Relaxed structures: Al

In pure Al, a fraction x of the Al atoms was replaced by Co. Every composition used one cell of 4 atoms, and the atoms and the lattice relaxed.

Al3Co (Pm-3m), relaxed in PBE (GPAW):
{"group": "Pm-3m", "cell": {"a": 3.798}, "sites": [["Al", "3c", 0, 0.5, 0.5], ["Co", "1a", 0, 0, 0]]}

AlCo3 (Pm-3m), spin-polarized, relaxed in PBE (GPAW):
{"group": "Pm-3m", "cell": {"a": 3.583}, "sites": [["Al", "1b", 0.5, 0.5, 0.5], ["Co", "3d", 0, 0, 0.5]]}
